Crystal record: Sr4Rh3P (Pmm2)

Sr4Rh3P was modelled from Sr4Pt3P (Pmm2) by replacing Pt by Rh.

How was it computed?
Our DFT code relaxed the cell in r2SCAN, with our DFT code's soft PAW datasets, plane waves to 500 eV, Gaussian smearing of 0.1 eV. A copy was also relaxed with the hybrid HSE06 (our DFT code), PBEsol (our DFT code) and the machine-learned potential PET-OMat-S.

Computing times, on virtual CPUs of a shared AMD EPYC server
Method | k-points | One run
r2SCAN (our DFT code) | 8×8×3 | 1.8 min on 1 CPU
r2SCAN (VASP) | 8×8×3 | not given
PBEsol (our DFT code) | 8×8×3 | 64 s on 1 CPU
rMS-RPBEl (VASP) | 8×8×3 | not given
r2SCAN+rVV10 (our DFT code) | 8×8×3 | 56 s on 1 CPU
HSE06 (our DFT code) | 7×7×3 | 1.7 min on 4 CPUs
PET-OMat-S | n/a | under 1 s on 1 CPU
PBEsol+DMFT (w2dynamics) | 8×8×4 | not given
One run is the wall time to compute the 8-atom cell from scratch, at fixed geometry with those k-points, plus any analysis of its bands, orbitals and charges, which differs between methods. DMFT's k-points and times are for primitive cells, which can have fewer atoms, and one run covers its bands and all the iterations of its loop.

The formation energy's elemental references include orthorhombic P. HSE06 tends to make a metal's bands too wide and its moments too large, so a GGA is often nearer to measurement. The density of states is a broadened average over interpolated bands, and can be 20% or more from the value at the Fermi level itself.

Where are the atoms?
data_Sr4Rh3P
_symmetry_space_group_name_H-M 'Pmm2'
_symmetry_Int_Tables_number 25
_cell_length_a 4.489
_cell_length_b 4.694
_cell_length_c 10.239
_cell_angle_alpha 90
_cell_angle_beta 90
_cell_angle_gamma 90
loop_
_atom_site_label
_atom_site_fract_x
_atom_site_fract_y
_atom_site_fract_z
P1 0.5 0.5 0.8927
Sr1 0 0 0.9989
Sr2 0 0.5 0.5049
Sr3 0.5 0 0.7064
Sr4 0.5 0.5 0.2117
Rh1 0 0 0.3142
Rh2 0 0.5 0.8238
Rh3 0.5 0 0.3965

What is known of its stability?
At 0 K, PBEsol finds no imaginary vibration at the zone centre.

What does the calculation predict?
Property | r2SCAN | HSE06 | PBEsol | PET-OMat-S
Formation energy (eV/atom) | −0.546 | −0.554 | −0.439 | −0.478
Volume per atom (Å³) | 26.97 | 27.06 | 26.11 | 27.36
Bulk modulus (GPa) | 47 | 48 | 48 | 43
Density of states at E_F (states/eV per atom) | 0.62 | 0.32 | 0.70 | n/a
Shear modulus (GPa) | 19 | n/a | 21 | 17
Debye temperature from elasticity (K) | 213 | n/a | 219 | 202
Highest phonon at Γ (cm⁻¹) | n/a | 330 | 336 | 307

It has no band gap in r2SCAN. It has none in HSE06 either. Dynamical mean-field theory (PBEsol+DMFT in w2dynamics; U = 4.5 eV and J = 0.67 eV on Rh d; a static U of 2 eV on P p) describes the paramagnet at 600 K. Such results depend on U and J, and some true Mott insulators stay metals. The paramagnet is a Fermi liquid. It has a mass enhancement of 1.1 and no large unscreened d moment.